Relaxed structures: In3Al3P2Sb4

Hydrostatic pressure was applied to In3Al3P2Sb4. The atoms and the lattice relaxed at each pressure.

In3Al3P2Sb4 (P3m1), relaxed in optB88-vdW (VASP):
{"group": "P3m1", "cell": {"a": 4.367, "c": 21.621}, "sites": [["Al", "1a", 0, 0, 0.1641], ["Al", "1a", 0, 0, 0.8413], ["Al", "1c", "2/3", "1/3", 0.3318], ["In", "1a", 0, 0, 0.5102], ["In", "1c", "2/3", "1/3", 0.6661], ["In", "1c", "2/3", "1/3", 0.9893], ["P", "1a", 0, 0, 0.6292], ["P", "1a", 0, 0, 0.952], ["Sb", "1a", 0, 0, 0.2893], ["Sb", "1c", "2/3", "1/3", 0.122], ["Sb", "1c", "2/3", "1/3", 0.456], ["Sb", "1c", "2/3", "1/3", 0.7985]]}

In3Al3P2Sb4 (P3m1), relaxed in GAM (VASP):
{"group": "P3m1", "cell": {"a": 4.402, "c": 21.814}, "sites": [["Al", "1a", 0, 0, 0.1646], ["Al", "1a", 0, 0, 0.8422], ["Al", "1c", "2/3", "1/3", 0.3321], ["In", "1a", 0, 0, 0.5106], ["In", "1c", "2/3", "1/3", 0.6653], ["In", "1c", "2/3", "1/3", 0.9883], ["P", "1a", 0, 0, 0.6285], ["P", "1a", 0, 0, 0.9514], ["Sb", "1a", 0, 0, 0.2897], ["Sb", "1c", "2/3", "1/3", 0.1224], ["Sb", "1c", "2/3", "1/3", 0.4562], ["Sb", "1c", "2/3", "1/3", 0.7987]]}

In3Al3P2Sb4 (P3m1), relaxed in HISS (our DFT code):
{"group": "P3m1", "cell": {"a": 4.307, "c": 21.288}, "sites": [["Al", "1a", 0, 0, 0.1644], ["Al", "1a", 0, 0, 0.841], ["Al", "1c", "2/3", "1/3", 0.3324], ["In", "1a", 0, 0, 0.5094], ["In", "1c", "2/3", "1/3", 0.6653], ["In", "1c", "2/3", "1/3", 0.9896], ["P", "1a", 0, 0, 0.6288], ["P", "1a", 0, 0, 0.9525], ["Sb", "1a", 0, 0, 0.2898], ["Sb", "1c", "2/3", "1/3", 0.122], ["Sb", "1c", "2/3", "1/3", 0.4569], ["Sb", "1c", "2/3", "1/3", 0.7977]]}

In3Al3P2Sb4 (P3m1), relaxed in LDA (SIESTA):
{"group": "P3m1", "cell": {"a": 4.299, "c": 21.24}, "sites": [["Al", "1a", 0, 0, 0.1639], ["Al", "1a", 0, 0, 0.8407], ["Al", "1c", "2/3", "1/3", 0.332], ["In", "1a", 0, 0, 0.5103], ["In", "1c", "2/3", "1/3", 0.666], ["In", "1c", "2/3", "1/3", 0.9893], ["P", "1a", 0, 0, 0.6295], ["P", "1a", 0, 0, 0.9526], ["Sb", "1a", 0, 0, 0.2893], ["Sb", "1c", "2/3", "1/3", 0.1217], ["Sb", "1c", "2/3", "1/3", 0.4566], ["Sb", "1c", "2/3", "1/3", 0.7979]]}

In3Al3P2Sb4 (P3m1), at 1.5 GPa, relaxed in r2SCAN (our DFT code):
{"group": "P3m1", "cell": {"a": 4.297, "c": 21.267}, "sites": [["Al", "1a", 0, 0, 0.1641], ["Al", "1a", 0, 0, 0.8412], ["Al", "1c", "2/3", "1/3", 0.3318], ["In", "1a", 0, 0, 0.5103], ["In", "1c", "2/3", "1/3", 0.6658], ["In", "1c", "2/3", "1/3", 0.9893], ["P", "1a", 0, 0, 0.6294], ["P", "1a", 0, 0, 0.9525], ["Sb", "1a", 0, 0, 0.2893], ["Sb", "1c", "2/3", "1/3", 0.1219], ["Sb", "1c", "2/3", "1/3", 0.456], ["Sb", "1c", "2/3", "1/3", 0.7981]]}

In3Al3P2Sb4 (P3m1), at 1.5 GPa, relaxed in PBEsol (our DFT code):
{"group": "P3m1", "cell": {"a": 4.278, "c": 21.165}, "sites": [["Al", "1a", 0, 0, 0.1639], ["Al", "1a", 0, 0, 0.8411], ["Al", "1c", "2/3", "1/3", 0.3318], ["In", "1a", 0, 0, 0.5108], ["In", "1c", "2/3", "1/3", 0.6658], ["In", "1c", "2/3", "1/3", 0.9889], ["P", "1a", 0, 0, 0.6298], ["P", "1a", 0, 0, 0.9528], ["Sb", "1a", 0, 0, 0.2891], ["Sb", "1c", "2/3", "1/3", 0.1214], ["Sb", "1c", "2/3", "1/3", 0.4563], ["Sb", "1c", "2/3", "1/3", 0.798]]}

In3Al3P2Sb4 (P3m1), at 1.5 GPa, relaxed in optB88-vdW (VASP):
{"group": "P3m1", "cell": {"a": 4.325, "c": 21.431}, "sites": [["Al", "1a", 0, 0, 0.1641], ["Al", "1a", 0, 0, 0.8413], ["Al", "1c", "2/3", "1/3", 0.3317], ["In", "1a", 0, 0, 0.5105], ["In", "1c", "2/3", "1/3", 0.6662], ["In", "1c", "2/3", "1/3", 0.9894], ["P", "1a", 0, 0, 0.6295], ["P", "1a", 0, 0, 0.9522], ["Sb", "1a", 0, 0, 0.2891], ["Sb", "1c", "2/3", "1/3", 0.1218], ["Sb", "1c", "2/3", "1/3", 0.4558], ["Sb", "1c", "2/3", "1/3", 0.7984]]}

In3Al3P2Sb4 (P3m1), at 1.5 GPa, relaxed in HSE06 (our DFT code):
{"group": "P3m1", "cell": {"a": 4.293, "c": 21.22}, "sites": [["Al", "1a", 0, 0, 0.1645], ["Al", "1a", 0, 0, 0.8411], ["Al", "1c", "2/3", "1/3", 0.332], ["In", "1a", 0, 0, 0.5095], ["In", "1c", "2/3", "1/3", 0.6655], ["In", "1c", "2/3", "1/3", 0.9896], ["P", "1a", 0, 0, 0.629], ["P", "1a", 0, 0, 0.9527], ["Sb", "1a", 0, 0, 0.2896], ["Sb", "1c", "2/3", "1/3", 0.1221], ["Sb", "1c", "2/3", "1/3", 0.4562], ["Sb", "1c", "2/3", "1/3", 0.798]]}

In3Al3P2Sb4 (P3m1), at 1.5 GPa, relaxed in HISS (our DFT code):
{"group": "P3m1", "cell": {"a": 4.273, "c": 21.138}, "sites": [["Al", "1a", 0, 0, 0.1644], ["Al", "1a", 0, 0, 0.841], ["Al", "1c", "2/3", "1/3", 0.3323], ["In", "1a", 0, 0, 0.5097], ["In", "1c", "2/3", "1/3", 0.6654], ["In", "1c", "2/3", "1/3", 0.9896], ["P", "1a", 0, 0, 0.629], ["P", "1a", 0, 0, 0.9527], ["Sb", "1a", 0, 0, 0.2896], ["Sb", "1c", "2/3", "1/3", 0.1218], ["Sb", "1c", "2/3", "1/3", 0.4566], ["Sb", "1c", "2/3", "1/3", 0.7976]]}

In3Al3P2Sb4 (P3m1), at 1.5 GPa, relaxed in LDA (SIESTA):
{"group": "P3m1", "cell": {"a": 4.263, "c": 21.078}, "sites": [["Al", "1a", 0, 0, 0.1638], ["Al", "1a", 0, 0, 0.8407], ["Al", "1c", "2/3", "1/3", 0.3318], ["In", "1a", 0, 0, 0.5106], ["In", "1c", "2/3", "1/3", 0.666], ["In", "1c", "2/3", "1/3", 0.9893], ["P", "1a", 0, 0, 0.6298], ["P", "1a", 0, 0, 0.9527], ["Sb", "1a", 0, 0, 0.2891], ["Sb", "1c", "2/3", "1/3", 0.1215], ["Sb", "1c", "2/3", "1/3", 0.4564], ["Sb", "1c", "2/3", "1/3", 0.7979]]}

In3Al3P2Sb4 (P3m1), at 3 GPa, relaxed in r2SCAN (our DFT code):
{"group": "P3m1", "cell": {"a": 4.263, "c": 21.118}, "sites": [["Al", "1a", 0, 0, 0.1642], ["Al", "1a", 0, 0, 0.8412], ["Al", "1c", "2/3", "1/3", 0.3318], ["In", "1a", 0, 0, 0.5103], ["In", "1c", "2/3", "1/3", 0.6658], ["In", "1c", "2/3", "1/3", 0.9895], ["P", "1a", 0, 0, 0.6295], ["P", "1a", 0, 0, 0.9526], ["Sb", "1a", 0, 0, 0.2892], ["Sb", "1c", "2/3", "1/3", 0.1218], ["Sb", "1c", "2/3", "1/3", 0.4558], ["Sb", "1c", "2/3", "1/3", 0.798]]}

In3Al3P2Sb4 (P3m1), at 3 GPa, relaxed in PBEsol (our DFT code):
{"group": "P3m1", "cell": {"a": 4.243, "c": 21.014}, "sites": [["Al", "1a", 0, 0, 0.1638], ["Al", "1a", 0, 0, 0.8412], ["Al", "1c", "2/3", "1/3", 0.3317], ["In", "1a", 0, 0, 0.5111], ["In", "1c", "2/3", "1/3", 0.6659], ["In", "1c", "2/3", "1/3", 0.989], ["P", "1a", 0, 0, 0.6301], ["P", "1a", 0, 0, 0.9529], ["Sb", "1a", 0, 0, 0.2889], ["Sb", "1c", "2/3", "1/3", 0.1213], ["Sb", "1c", "2/3", "1/3", 0.456], ["Sb", "1c", "2/3", "1/3", 0.7979]]}

In3Al3P2Sb4 (P3m1), at 3 GPa, relaxed in optB88-vdW (VASP):
{"group": "P3m1", "cell": {"a": 4.287, "c": 21.266}, "sites": [["Al", "1a", 0, 0, 0.164], ["Al", "1a", 0, 0, 0.8413], ["Al", "1c", "2/3", "1/3", 0.3316], ["In", "1a", 0, 0, 0.5107], ["In", "1c", "2/3", "1/3", 0.6662], ["In", "1c", "2/3", "1/3", 0.9894], ["P", "1a", 0, 0, 0.6297], ["P", "1a", 0, 0, 0.9523], ["Sb", "1a", 0, 0, 0.2889], ["Sb", "1c", "2/3", "1/3", 0.1217], ["Sb", "1c", "2/3", "1/3", 0.4556], ["Sb", "1c", "2/3", "1/3", 0.7983]]}

In3Al3P2Sb4 (P3m1), at 3 GPa, relaxed in HSE06 (our DFT code):
{"group": "P3m1", "cell": {"a": 4.259, "c": 21.074}, "sites": [["Al", "1a", 0, 0, 0.1644], ["Al", "1a", 0, 0, 0.8412], ["Al", "1c", "2/3", "1/3", 0.3319], ["In", "1a", 0, 0, 0.5098], ["In", "1c", "2/3", "1/3", 0.6656], ["In", "1c", "2/3", "1/3", 0.9896], ["P", "1a", 0, 0, 0.6293], ["P", "1a", 0, 0, 0.9528], ["Sb", "1a", 0, 0, 0.2894], ["Sb", "1c", "2/3", "1/3", 0.122], ["Sb", "1c", "2/3", "1/3", 0.456], ["Sb", "1c", "2/3", "1/3", 0.7979]]}

In3Al3P2Sb4 (P3m1), at 3 GPa, relaxed in HISS (our DFT code):
{"group": "P3m1", "cell": {"a": 4.241, "c": 21.002}, "sites": [["Al", "1a", 0, 0, 0.1643], ["Al", "1a", 0, 0, 0.8411], ["Al", "1c", "2/3", "1/3", 0.3322], ["In", "1a", 0, 0, 0.51], ["In", "1c", "2/3", "1/3", 0.6655], ["In", "1c", "2/3", "1/3", 0.9896], ["P", "1a", 0, 0, 0.6293], ["P", "1a", 0, 0, 0.9528], ["Sb", "1a", 0, 0, 0.2894], ["Sb", "1c", "2/3", "1/3", 0.1217], ["Sb", "1c", "2/3", "1/3", 0.4564], ["Sb", "1c", "2/3", "1/3", 0.7976]]}

In3Al3P2Sb4 (P3m1), at 3 GPa, relaxed in LDA (SIESTA):
{"group": "P3m1", "cell": {"a": 4.23, "c": 20.934}, "sites": [["Al", "1a", 0, 0, 0.1638], ["Al", "1a", 0, 0, 0.8408], ["Al", "1c", "2/3", "1/3", 0.3318], ["In", "1a", 0, 0, 0.5108], ["In", "1c", "2/3", "1/3", 0.6661], ["In", "1c", "2/3", "1/3", 0.9893], ["P", "1a", 0, 0, 0.63], ["P", "1a", 0, 0, 0.9529], ["Sb", "1a", 0, 0, 0.289], ["Sb", "1c", "2/3", "1/3", 0.1214], ["Sb", "1c", "2/3", "1/3", 0.4561], ["Sb", "1c", "2/3", "1/3", 0.7979]]}

In3Al3P2Sb4 (P3m1), at 6 GPa, relaxed in r2SCAN (our DFT code):
{"group": "P3m1", "cell": {"a": 4.203, "c": 20.866}, "sites": [["Al", "1a", 0, 0, 0.1643], ["Al", "1a", 0, 0, 0.8413], ["Al", "1c", "2/3", "1/3", 0.3318], ["In", "1a", 0, 0, 0.5106], ["In", "1c", "2/3", "1/3", 0.6659], ["In", "1c", "2/3", "1/3", 0.9897], ["P", "1a", 0, 0, 0.6297], ["P", "1a", 0, 0, 0.9528], ["Sb", "1a", 0, 0, 0.2889], ["Sb", "1c", "2/3", "1/3", 0.1217], ["Sb", "1c", "2/3", "1/3", 0.4555], ["Sb", "1c", "2/3", "1/3", 0.7978]]}

In3Al3P2Sb4 (P3m1), at 6 GPa, relaxed in PBEsol (our DFT code):
{"group": "P3m1", "cell": {"a": 4.184, "c": 20.755}, "sites": [["Al", "1a", 0, 0, 0.1637], ["Al", "1a", 0, 0, 0.8413], ["Al", "1c", "2/3", "1/3", 0.3316], ["In", "1a", 0, 0, 0.5115], ["In", "1c", "2/3", "1/3", 0.666], ["In", "1c", "2/3", "1/3", 0.989], ["P", "1a", 0, 0, 0.6305], ["P", "1a", 0, 0, 0.9532], ["Sb", "1a", 0, 0, 0.2886], ["Sb", "1c", "2/3", "1/3", 0.121], ["Sb", "1c", "2/3", "1/3", 0.4556], ["Sb", "1c", "2/3", "1/3", 0.7978]]}

In3Al3P2Sb4 (P3m1), at 6 GPa, relaxed in optB88-vdW (VASP):
{"group": "P3m1", "cell": {"a": 4.223, "c": 20.989}, "sites": [["Al", "1a", 0, 0, 0.1639], ["Al", "1a", 0, 0, 0.8414], ["Al", "1c", "2/3", "1/3", 0.3314], ["In", "1a", 0, 0, 0.5112], ["In", "1c", "2/3", "1/3", 0.6664], ["In", "1c", "2/3", "1/3", 0.9894], ["P", "1a", 0, 0, 0.6302], ["P", "1a", 0, 0, 0.9526], ["Sb", "1a", 0, 0, 0.2886], ["Sb", "1c", "2/3", "1/3", 0.1214], ["Sb", "1c", "2/3", "1/3", 0.4552], ["Sb", "1c", "2/3", "1/3", 0.7981]]}

In3Al3P2Sb4 (P3m1), at 6 GPa, relaxed in GAM (VASP):
{"group": "P3m1", "cell": {"a": 4.243, "c": 21.105}, "sites": [["Al", "1a", 0, 0, 0.1642], ["Al", "1a", 0, 0, 0.8421], ["Al", "1c", "2/3", "1/3", 0.3317], ["In", "1a", 0, 0, 0.5118], ["In", "1c", "2/3", "1/3", 0.6657], ["In", "1c", "2/3", "1/3", 0.9882], ["P", "1a", 0, 0, 0.6299], ["P", "1a", 0, 0, 0.9521], ["Sb", "1a", 0, 0, 0.2889], ["Sb", "1c", "2/3", "1/3", 0.1214], ["Sb", "1c", "2/3", "1/3", 0.4554], ["Sb", "1c", "2/3", "1/3", 0.7983]]}

In3Al3P2Sb4 (P3m1), at 6 GPa, relaxed in HSE06 (our DFT code):
{"group": "P3m1", "cell": {"a": 4.201, "c": 20.824}, "sites": [["Al", "1a", 0, 0, 0.1642], ["Al", "1a", 0, 0, 0.8413], ["Al", "1c", "2/3", "1/3", 0.3317], ["In", "1a", 0, 0, 0.5104], ["In", "1c", "2/3", "1/3", 0.6658], ["In", "1c", "2/3", "1/3", 0.9896], ["P", "1a", 0, 0, 0.6298], ["P", "1a", 0, 0, 0.953], ["Sb", "1a", 0, 0, 0.2891], ["Sb", "1c", "2/3", "1/3", 0.1217], ["Sb", "1c", "2/3", "1/3", 0.4555], ["Sb", "1c", "2/3", "1/3", 0.7978]]}

In3Al3P2Sb4 (P3m1), at 6 GPa, relaxed in HISS (our DFT code):
{"group": "P3m1", "cell": {"a": 4.185, "c": 20.771}, "sites": [["Al", "1a", 0, 0, 0.1642], ["Al", "1a", 0, 0, 0.8412], ["Al", "1c", "2/3", "1/3", 0.332], ["In", "1a", 0, 0, 0.5105], ["In", "1c", "2/3", "1/3", 0.6658], ["In", "1c", "2/3", "1/3", 0.9896], ["P", "1a", 0, 0, 0.6297], ["P", "1a", 0, 0, 0.953], ["Sb", "1a", 0, 0, 0.2891], ["Sb", "1c", "2/3", "1/3", 0.1214], ["Sb", "1c", "2/3", "1/3", 0.4559], ["Sb", "1c", "2/3", "1/3", 0.7976]]}

In3Al3P2Sb4 (P3m1), at 6 GPa, relaxed in LDA (SIESTA):
{"group": "P3m1", "cell": {"a": 4.173, "c": 20.686}, "sites": [["Al", "1a", 0, 0, 0.1636], ["Al", "1a", 0, 0, 0.841], ["Al", "1c", "2/3", "1/3", 0.3316], ["In", "1a", 0, 0, 0.5113], ["In", "1c", "2/3", "1/3", 0.6662], ["In", "1c", "2/3", "1/3", 0.9892], ["P", "1a", 0, 0, 0.6305], ["P", "1a", 0, 0, 0.9531], ["Sb", "1a", 0, 0, 0.2887], ["Sb", "1c", "2/3", "1/3", 0.1211], ["Sb", "1c", "2/3", "1/3", 0.4557], ["Sb", "1c", "2/3", "1/3", 0.7978]]}
